Magnetic moments of CsVOF3 (Pbam)

The starting structure is Materials Project mp-557931.

VASP relaxed the atoms and the lattice in PBE+U, with PBE PAW potentials (O, F, V_pv, Cs_sv), a 520 eV cutoff, Gaussian smearing of 0.05 eV, U = 3.25 eV on V d and 3×2×6 k-points along the computed cell's own vectors. r2SCAN was run once at that geometry, with no U, from the same starting spins. The spins are collinear and spin–orbit coupling is left out, so no moment has an orbital part. An atom's moment is the part within a sphere round it, so the atoms' moments needn't add up to the cell's. In a test, such moments on V to Ni lay typically 0.2 to 0.4 μB from measured ordered moments. In a test, a search of spin orders like the one below ended with antiparallel spins for three in four known antiferromagnets, and with parallel ones for seven in eight ferromagnets.

Computing times, on virtual CPUs of a shared Intel Xeon server
Method | k-points | Work | Runs | Total CPU time
PBE+U (VASP) | 3×2×6 | 1 cell of 24 atoms, relaxed | 5 | 5.2 h
r2SCAN (VASP) | 3×2×6 | 1 cell of 24 atoms, fixed geometry | 1 | 2.6 h
A total includes any relaxation, mostly from another method's geometry, and further runs for band edges, spin states, other properties or references, whose cells and meshes can differ.

The PBE+U formation energy is against the pure elements, each relaxed by the same method but with no U on V. It includes the fitted corrections of Wang et al. (2021) that the Materials Project uses: −0.687 eV for each O, −0.462 eV for each F and −1.700 eV for each V. In a test on known compounds, such values lay typically 0.05 eV per atom from measured enthalpies, and over 0.18 in one case of ten. It doesn't show whether the crystal is stable against other compounds.

The crystal is orthorhombic, Pbam (No. 55), with a = 9.170 Å, b = 12.254 Å, c = 3.992 Å. These and the sites are of the conventional cell, and the computed one has 24 atoms.

Element | Site | Position | Spin moment in PBE+U (μB) | Spin moment in r2SCAN (μB)
O | 4g | 0.3305, 0.0549, 0 | −0.12 | −0.15
F | 4g | 0.0325, 0.0984, 0 | 0.00 | 0.01
F | 4h | 0.3403, 0.4652, 1/2 | 0.01 | 0.02
F | 4g | 0.2489, 0.3319, 0 | 0.01 | 0.01
V | 4g | 0.3178, 0.4794, 0 | 1.08 | 1.08
Cs | 4h | 0.4920, 0.2102, 1/2 | 0.00 | 0.00

Net spin moment of the 24-atom cell: PBE+U gives 4.00 μB, r2SCAN gives 4.00 μB
Formation energy: PBE+U gives −2.996 eV/atom
Volume: PBE+U gives 18.69 Å³ per atom

In PBE+U the state given has parallel spins, and a gap at the computed k-points. Its spins started with sizes of 3 μB on V. The crystal was first relaxed from a start with parallel spins, and two other patterns of signs were then tried at that geometry. The first state is the one given. The nearest other had antiparallel spins that cancel, and lay within 1 meV per atom of V of it, above or below. So small a difference leaves the true order open. The relaxation kept the symmetry of the atoms and their starting spins. Any distortions of under 0.02 Å were then averaged out.

The measured lattice constant a is 9.0036 Å at 150 K (Aldous et al., 2007), while PBE+U gives 9.170 Å. The measured lattice constant b is 11.703 Å at 150 K (Aldous et al., 2007), while PBE+U gives 12.254 Å. The measured lattice constant c is 3.9092 Å at 150 K (Aldous et al., 2007), while PBE+U gives 3.992 Å.